Relaxed structures: Fe4Co5

In Fe4Co5, every Fe atom was replaced by Al or Mn. Each began in the structure of Fe4Co5, and the atoms and the lattice relaxed within its symmetry.

Fe4Co5 (I4/mmm), spin-polarized, relaxed in PBEsol (our DFT code):
{"group": "I4/mmm", "cell": {"a": 8.392, "c": 2.786}, "sites": [["Co", "2a", 0, 0, 0], ["Co", "8i", 0, 0.3315, 0], ["Fe", "8h", 0.1667, 0.1667, 0.5]]}

Fe4Co5 (I4/mmm), spin-polarized, relaxed in GAM (VASP):
{"group": "I4/mmm", "cell": {"a": 8.579, "c": 2.863}, "sites": [["Co", "2a", 0, 0, 0], ["Co", "8i", 0, 0.3329, 0], ["Fe", "8h", 0.1657, 0.1657, 0.5]]}

Fe4Co5 (I4/mmm), spin-polarized, relaxed in HSE06 (our DFT code):
{"group": "I4/mmm", "cell": {"a": 8.651, "c": 2.846}, "sites": [["Co", "2a", 0, 0, 0], ["Co", "8i", 0, 0.3337, 0], ["Fe", "8h", 0.1633, 0.1633, 0.5]]}

Fe4Co5 (I4/mmm), spin-polarized, relaxed in HSE12s (our DFT code):
{"group": "I4/mmm", "cell": {"a": 8.746, "c": 2.878}, "sites": [["Co", "2a", 0, 0, 0], ["Co", "8i", 0, 0.3341, 0], ["Fe", "8h", 0.1622, 0.1622, 0.5]]}

Al4Co5 (I4/mmm), spin-polarized, unstable to distortion according to a learned potential, relaxed in PBEsol (our DFT code):
{"group": "I4/mmm", "cell": {"a": 8.567, "c": 2.842}, "sites": [["Al", "8h", 0.1592, 0.1592, 0.5], ["Co", "2a", 0, 0, 0], ["Co", "8i", 0, 0.3355, 0]]}

Al4Co5 (I4/mmm), spin-polarized, unstable to distortion according to a learned potential, relaxed in GAM (VASP):
{"group": "I4/mmm", "cell": {"a": 8.731, "c": 2.863}, "sites": [["Al", "8h", 0.1596, 0.1596, 0.5], ["Co", "2a", 0, 0, 0], ["Co", "8i", 0, 0.3368, 0]]}

Al4Co5 (I4/mmm), spin-polarized, unstable to distortion according to a learned potential, relaxed in HSE06 (our DFT code):
{"group": "I4/mmm", "cell": {"a": 8.694, "c": 2.97}, "sites": [["Al", "8h", 0.1563, 0.1563, 0.5], ["Co", "2a", 0, 0, 0], ["Co", "8i", 0, 0.3391, 0]]}

Al4Co5 (I4/mmm), spin-polarized, unstable to distortion according to a learned potential, relaxed in HSE12s (our DFT code) (doubtful):
{"group": "I4/mmm", "cell": {"a": 8.875, "c": 3.012}, "sites": [["Al", "8h", 0.1569, 0.1569, 0.5], ["Co", "2a", 0, 0, 0], ["Co", "8i", 0, 0.3351, 0]]}

Mn4Co5 (I4/mmm), spin-polarized, relaxed in GAM (VASP):
{"group": "I4/mmm", "cell": {"a": 8.872, "c": 2.891}, "sites": [["Co", "2a", 0, 0, 0], ["Co", "8i", 0, 0.3414, 0], ["Mn", "8h", 0.1609, 0.1609, 0.5]]}

Mn4Co5 (I4/mmm), spin-polarized, relaxed in HSE06 (our DFT code):
{"group": "I4/mmm", "cell": {"a": 8.913, "c": 2.984}, "sites": [["Co", "2a", 0, 0, 0], ["Co", "8i", 0, 0.3449, 0], ["Mn", "8h", 0.1576, 0.1576, 0.5]]}

Al4Co5 (I4/mmm), held on the lattice of Fe4Co5, spin-polarized, relaxed in r2SCAN (our DFT code):
{"group": "I4/mmm", "cell": {"a": 8.498, "c": 2.829}, "sites": [["Al", "8h", 0.1586, 0.1586, 0.5], ["Co", "2a", 0, 0, 0], ["Co", "8i", 0, 0.3372, 0]]}

Al4Co5 (I4/mmm), held on the lattice of Fe4Co5, spin-polarized, relaxed in PBEsol (our DFT code):
{"group": "I4/mmm", "cell": {"a": 8.391, "c": 2.786}, "sites": [["Al", "8h", 0.16, 0.16, 0.5], ["Co", "2a", 0, 0, 0], ["Co", "8i", 0, 0.3338, 0]]}

Al4Co5 (I4/mmm), held on the lattice of Fe4Co5, spin-polarized, relaxed in GAM (VASP):
{"group": "I4/mmm", "cell": {"a": 8.579, "c": 2.863}, "sites": [["Al", "8h", 0.16, 0.16, 0.5], ["Co", "2a", 0, 0, 0], ["Co", "8i", 0, 0.3362, 0]]}

Al4Co5 (I4/mmm), held on the lattice of Fe4Co5, spin-polarized, relaxed in HSE06 (our DFT code):
{"group": "I4/mmm", "cell": {"a": 8.651, "c": 2.846}, "sites": [["Al", "8h", 0.1567, 0.1567, 0.5], ["Co", "2a", 0, 0, 0], ["Co", "8i", 0, 0.3389, 0]]}

Al4Co5 (I4/mmm), held on the lattice of Fe4Co5, spin-polarized, relaxed in HSE12s (our DFT code):
{"group": "I4/mmm", "cell": {"a": 8.747, "c": 2.878}, "sites": [["Al", "8h", 0.1555, 0.1555, 0.5], ["Co", "2a", 0, 0, 0], ["Co", "8i", 0, 0.3368, 0]]}
